Relaxed structures: TaNbC

The amount of Sc in TaNbC was varied, by putting it in place of one Nb atom (site 4 of 5) in cells of 45 and 15 atoms. In each cell the atoms and the lattice relaxed.

TaNbC (P3m1), relaxed in r2SCAN:
{"group": "P3m1", "cell": {"a": 3.121, "c": 24.819}, "sites": [["C", "1a", 0, 0, 0.1996], ["C", "1a", 0, 0, 0.3996], ["C", "1a", 0, 0, 0.6], ["C", "1a", 0, 0, 0.8], ["C", "1a", 0, 0, 0.9995], ["Nb", "1b", "1/3", "2/3", 0.0505], ["Nb", "1b", "1/3", "2/3", 0.2506], ["Nb", "1b", "1/3", "2/3", 0.4505], ["Nb", "1b", "1/3", "2/3", 0.8504], ["Nb", "1c", "2/3", "1/3", 0.7496], ["Ta", "1b", "1/3", "2/3", 0.6504], ["Ta", "1c", "2/3", "1/3", 0.1498], ["Ta", "1c", "2/3", "1/3", 0.3498], ["Ta", "1c", "2/3", "1/3", 0.5497], ["Ta", "1c", "2/3", "1/3", 0.9498]]}

TaNbC (P3m1), relaxed in PBEsol:
{"group": "P3m1", "cell": {"a": 3.102, "c": 24.686}, "sites": [["C", "1a", 0, 0, 0.1997], ["C", "1a", 0, 0, 0.3997], ["C", "1a", 0, 0, 0.6001], ["C", "1a", 0, 0, 0.8001], ["C", "1a", 0, 0, 0.9997], ["Nb", "1b", "1/3", "2/3", 0.0504], ["Nb", "1b", "1/3", "2/3", 0.2504], ["Nb", "1b", "1/3", "2/3", 0.4504], ["Nb", "1b", "1/3", "2/3", 0.8503], ["Nb", "1c", "2/3", "1/3", 0.7498], ["Ta", "1b", "1/3", "2/3", 0.6504], ["Ta", "1c", "2/3", "1/3", 0.1498], ["Ta", "1c", "2/3", "1/3", 0.3498], ["Ta", "1c", "2/3", "1/3", 0.5497], ["Ta", "1c", "2/3", "1/3", 0.9498]]}

TaNbC (P3m1), relaxed in r2SCAN+SOC:
{"group": "P3m1", "cell": {"a": 3.121, "c": 24.815}, "sites": [["C", "1a", 0, 0, 0.1996], ["C", "1a", 0, 0, 0.3996], ["C", "1a", 0, 0, 0.6], ["C", "1a", 0, 0, 0.8], ["C", "1a", 0, 0, 0.9995], ["Nb", "1b", "1/3", "2/3", 0.0505], ["Nb", "1b", "1/3", "2/3", 0.2506], ["Nb", "1b", "1/3", "2/3", 0.4506], ["Nb", "1b", "1/3", "2/3", 0.8504], ["Nb", "1c", "2/3", "1/3", 0.7496], ["Ta", "1b", "1/3", "2/3", 0.6503], ["Ta", "1c", "2/3", "1/3", 0.1498], ["Ta", "1c", "2/3", "1/3", 0.3498], ["Ta", "1c", "2/3", "1/3", 0.5498], ["Ta", "1c", "2/3", "1/3", 0.9498]]}

TaNbC (P3m1), relaxed in HSE06:
{"group": "P3m1", "cell": {"a": 3.109, "c": 24.756}, "sites": [["C", "1a", 0, 0, 0.1998], ["C", "1a", 0, 0, 0.3998], ["C", "1a", 0, 0, 0.6001], ["C", "1a", 0, 0, 0.8001], ["C", "1a", 0, 0, 0.9997], ["Nb", "1b", "1/3", "2/3", 0.0502], ["Nb", "1b", "1/3", "2/3", 0.2502], ["Nb", "1b", "1/3", "2/3", 0.4502], ["Nb", "1b", "1/3", "2/3", 0.8501], ["Nb", "1c", "2/3", "1/3", 0.7501], ["Ta", "1b", "1/3", "2/3", 0.6504], ["Ta", "1c", "2/3", "1/3", 0.1499], ["Ta", "1c", "2/3", "1/3", 0.3499], ["Ta", "1c", "2/3", "1/3", 0.5498], ["Ta", "1c", "2/3", "1/3", 0.9499]]}

Sc substituting for Nb (site 4 of 5) in TaNbC (P3m1), 6.67% Sc, relaxed in r2SCAN:
{"group": "P31m", "cell": {"a": 5.412, "c": 24.87}, "sites": [["C", "3c", 0, 0.3331, 0.5991], ["C", "3c", 0, 0.3333, 0.3991], ["C", "3c", 0, 0.3334, 0.1995], ["C", "3c", 0, 0.3334, 0.0001], ["C", "3c", 0, 0.3413, 0.8016], ["Nb", "2b", "1/3", "2/3", 0.7506], ["Nb", "3c", 0, 0.6662, 0.051], ["Nb", "3c", 0, 0.6665, 0.4499], ["Nb", "3c", 0, 0.6667, 0.2504], ["Nb", "3c", 0, 0.6705, 0.8513], ["Sc", "1a", 0, 0, 0.7481], ["Ta", "1a", 0, 0, 0.1499], ["Ta", "1a", 0, 0, 0.3495], ["Ta", "1a", 0, 0, 0.5488], ["Ta", "1a", 0, 0, 0.951], ["Ta", "2b", "1/3", "2/3", 0.1499], ["Ta", "2b", "1/3", "2/3", 0.3494], ["Ta", "2b", "1/3", "2/3", 0.5491], ["Ta", "2b", "1/3", "2/3", 0.9501], ["Ta", "3c", 0, 0.6634, 0.6494]]}

Sc substituting for Nb (site 4 of 5) in TaNbC (P3m1), 6.67% Sc, relaxed in PBEsol:
{"group": "P31m", "cell": {"a": 5.378, "c": 24.728}, "sites": [["C", "3c", 0, 0.3331, 0.5992], ["C", "3c", 0, 0.3333, 0.3993], ["C", "3c", 0, 0.3333, 0.1997], ["C", "3c", 0, 0.3334, 0.0002], ["C", "3c", 0, 0.3406, 0.8015], ["Nb", "2b", "1/3", "2/3", 0.7508], ["Nb", "3c", 0, 0.6663, 0.0507], ["Nb", "3c", 0, 0.6665, 0.4498], ["Nb", "3c", 0, 0.6667, 0.2503], ["Nb", "3c", 0, 0.6706, 0.8511], ["Sc", "1a", 0, 0, 0.7483], ["Ta", "1a", 0, 0, 0.1499], ["Ta", "1a", 0, 0, 0.3496], ["Ta", "1a", 0, 0, 0.5489], ["Ta", "1a", 0, 0, 0.9509], ["Ta", "2b", "1/3", "2/3", 0.1499], ["Ta", "2b", "1/3", "2/3", 0.3495], ["Ta", "2b", "1/3", "2/3", 0.5491], ["Ta", "2b", "1/3", "2/3", 0.9501], ["Ta", "3c", 0, 0.6632, 0.6495]]}

Sc substituting for Nb (site 4 of 5) in TaNbC (P3m1), 6.67% Sc, relaxed in HSE06:
{"group": "P31m", "cell": {"a": 5.391, "c": 24.811}, "sites": [["C", "3c", 0, 0.3329, 0.5991], ["C", "3c", 0, 0.3333, 0.3992], ["C", "3c", 0, 0.3334, 0.1997], ["C", "3c", 0, 0.3334, 0.0003], ["C", "3c", 0, 0.3414, 0.8017], ["Nb", "2b", "1/3", "2/3", 0.7511], ["Nb", "3c", 0, 0.6662, 0.0507], ["Nb", "3c", 0, 0.6665, 0.4496], ["Nb", "3c", 0, 0.6667, 0.2501], ["Nb", "3c", 0, 0.6706, 0.8511], ["Sc", "1a", 0, 0, 0.7483], ["Ta", "1a", 0, 0, 0.1499], ["Ta", "1a", 0, 0, 0.3496], ["Ta", "1a", 0, 0, 0.5488], ["Ta", "1a", 0, 0, 0.9511], ["Ta", "2b", "1/3", "2/3", 0.15], ["Ta", "2b", "1/3", "2/3", 0.3495], ["Ta", "2b", "1/3", "2/3", 0.5492], ["Ta", "2b", "1/3", "2/3", 0.9501], ["Ta", "3c", 0, 0.6635, 0.6494]]}

Sc substituting for Nb (site 4 of 5) in TaNbC (P3m1), 20% Sc, relaxed in r2SCAN:
15
Lattice="3.1276 0 0 -1.5638 2.7086 0 0 0 25.0919" pbc="T T T"
C 0 0 0.049
Nb 0 1.806 1.317
Ta 1.564 0.903 3.779
C 0 0 5.01
Nb 0 1.806 6.275
Ta 1.564 0.903 8.737
C 0 0 9.969
Nb 0 1.806 11.23
Ta 1.564 0.903 13.707
C 0 0 14.944
Ta 0 1.806 16.194
Sc 1.564 0.903 18.851
C 0 0 20.248
Nb 0 1.806 21.428
Ta 1.564 0.903 23.905

Sc substituting for Nb (site 4 of 5) in TaNbC (P3m1), 20% Sc, relaxed in PBEsol:
15
Lattice="3.1071 0 0 -1.5536 2.6908 0 0 0 24.9527" pbc="T T T"
C 0 0 0.051
Nb 0 1.794 1.304
Ta 1.554 0.897 3.756
C 0 0 4.985
Nb 0 1.794 6.235
Ta 1.554 0.897 8.689
C 0 0 9.918
Nb 0 1.794 11.165
Ta 1.554 0.897 13.632
C 0 0 14.865
Ta 0 1.794 16.102
Sc 1.554 0.897 18.757
C 0 0 20.127
Nb 0 1.794 21.31
Ta 1.554 0.897 23.772

Sc substituting for Nb (site 4 of 5) in TaNbC (P3m1), 20% Sc, relaxed in r2SCAN+SOC:
15
Lattice="3.1268 0 0 -1.5634 2.7079 0 0 0 25.0915" pbc="T T T"
C 0 0 0.05
Nb 0 1.805 1.317
Ta 1.563 0.903 3.778
C 0 0 5.01
Nb 0 1.805 6.274
Ta 1.563 0.903 8.737
C 0 0 9.968
Nb 0 1.805 11.23
Ta 1.563 0.903 13.705
C 0 0 14.942
Ta 0 1.805 16.188
Sc 1.563 0.903 18.858
C 0 0 20.246
Nb 0 1.805 21.432
Ta 1.563 0.903 23.906

Sc substituting for Nb (site 4 of 5) in TaNbC (P3m1), 20% Sc, relaxed in HSE06:
15
Lattice="3.1159 0 0 -1.558 2.6985 0 0 0 25.0499" pbc="T T T"
C 0 0 0.059
Nb 0 1.799 1.31
Ta 1.558 0.899 3.775
C 0 0 5.007
Nb 0 1.799 6.255
Ta 1.558 0.899 8.721
C 0 0 9.952
Nb 0 1.799 11.198
Ta 1.558 0.899 13.68
C 0 0 14.912
Ta 0 1.799 16.158
Sc 1.558 0.899 18.833
C 0 0 20.222
Nb 0 1.799 21.394
Ta 1.558 0.899 23.872
